Computed properties of LaSc4Ga5 (P4/mmm)

LaSc4Ga5 was built from CaSc4Ga5 (P4/mmm) by replacing Ca by Ba, then replacing Ba by La.

VASP relaxed the cell in r2SCAN, with PBE PAW potentials (Sc_sv, Ga_d, La), a 520 eV cutoff, Gaussian smearing of 0.1 eV. That geometry also served for the hybrid HSE06 (VASP). A copy was also relaxed with PBEsol (VASP) and the machine-learned potential PET-OMAD-S.

Computing times, on virtual CPUs of a shared Intel Xeon server
Method | k-points | One run
r2SCAN (VASP) | 9×9×2 | not given
r2SCAN (GPAW) | 9×9×2 | 23 min on 8 CPUs
PBEsol (VASP) | 9×9×2 | not given
MS2 (GPAW) | 9×9×2 | 25 min on 8 CPUs
HSE06 (VASP) | 10×10×2 | not given
PET-OMAD-S | n/a | under 1 s on 1 CPU
One run is the wall time to compute the 10-atom cell from scratch, at fixed geometry with those k-points, plus any analysis of its bands, orbitals and charges, which differs between methods. HSE06 (VASP) takes its exact exchange from every second k-point along each axis.

HSE06 tends to make a metal's bands too wide and its moments too large, so a GGA is often nearer to measurement. The density of states is a broadened average over interpolated bands, and can be 20% or more from the value at the Fermi level itself.

Property | Method and value
Formation energy (eV/atom) | r2SCAN gives −0.639, PBEsol gives −0.622, PET-OMAD-S gives −0.633
Volume per atom (Å³) | r2SCAN gives 20.15, PBEsol gives 19.50, PET-OMAD-S gives 19.40
Bulk modulus (GPa) | PET-OMAD-S gives 75
Density of states at E_F (states/eV per atom) | r2SCAN gives 0.44, HSE06 gives 0.31, PBEsol gives 0.47

It has no band gap in r2SCAN. It has none in HSE06 either.

At 0 K, PET-OMAD-S finds no imaginary vibration in a supercell of 40 atoms.

data_LaSc4Ga5
_symmetry_space_group_name_H-M 'P4/mmm'
_symmetry_Int_Tables_number 123
_cell_length_a 3.439
_cell_length_b 3.439
_cell_length_c 17.043
_cell_angle_alpha 90
_cell_angle_beta 90
_cell_angle_gamma 90
loop_
_atom_site_label
_atom_site_fract_x
_atom_site_fract_y
_atom_site_fract_z
La1 0 0 0
Sc1 0 0 0.2167
Sc2 0 0 0.4059
Ga1 0.5 0.5 0.5
Ga2 0.5 0.5 0.1249
Ga3 0.5 0.5 0.3115